Orthorhombic Gd2Rh5B4 from first principles

The starting structure is that of La2Rh5B4 (Fmmm), with La replaced by Gd.

VASP relaxed the atoms and the lattice in PBE+U, with PBE PAW potentials (B, Rh_pv, Gd), a 520 eV cutoff, Gaussian smearing of 0.1 eV, U = 6 eV on Gd f and 6×6×6 k-points along the computed cell's own vectors. The spins are collinear and spin–orbit coupling is left out, so no moment has an orbital part. An atom's moment is the part within a sphere round it, so the atoms' moments needn't add up to the cell's. In a test, a search of spin orders like the one below ended with antiparallel spins for three in four known antiferromagnets, and with parallel ones for seven in eight ferromagnets.

Computing times, on virtual CPUs of a shared Intel Xeon server
Method | k-points | Work | Runs | Total CPU time
PBE+U (VASP) | 6×6×6 | 1 cell of 11 atoms, relaxed | 6 | 14 h
A total includes any relaxation, mostly from another method's geometry, and further runs for band edges, spin states, other properties or references, whose cells and meshes can differ.

The PBE+U formation energy is against the pure elements, each relaxed by the same method, and has no fitted corrections. In a test on known compounds, such values lay typically 0.05 eV per atom from measured enthalpies, and over 0.18 in one case of ten. It doesn't show whether the crystal is stable against other compounds.

The crystal is orthorhombic (Fmmm). Its 11-atom cell in extended XYZ format, in Å:
11
Lattice="0 4.9111 5.6651 2.7353 0 5.6651 2.7353 4.9111 0" pbc="T T T"
B 2.735 6.455 7.161
B 2.735 3.367 4.169
B 2.735 6.455 4.169
B 2.735 3.367 7.161
Rh 4.103 7.367 8.498
Rh 1.368 2.456 5.665
Rh 2.735 4.911 5.665
Rh 1.368 2.456 0
Rh 1.368 2.456 2.833
Gd 2.735 4.911 9.696
Gd 2.735 4.911 1.634

Spin moments in μB, in the same order of atoms:
PBE+U: −0.01 −0.01 −0.01 −0.01 0.00 −0.05 0.02 −0.05 0.00 6.96 6.96

Net spin moment of the 11-atom cell: PBE+U gives 14.60 μB
Formation energy: PBE+U gives −0.696 eV/atom
Volume: PBE+U gives 13.84 Å³ per atom

In PBE+U the state given has parallel spins, and no gap or one of under 0.1 eV. Its spins started with sizes of 7 μB on Gd. The crystal was first relaxed from a start with parallel spins, and two other patterns of signs were then tried at that geometry. The first state is the one given. The nearest other had antiparallel spins that cancel, and lay 19 meV per atom of Gd above it. An order that wasn't tried may lie lower. The relaxation kept the symmetry of the atoms and their starting spins. Any distortions of under 0.02 Å were then averaged out.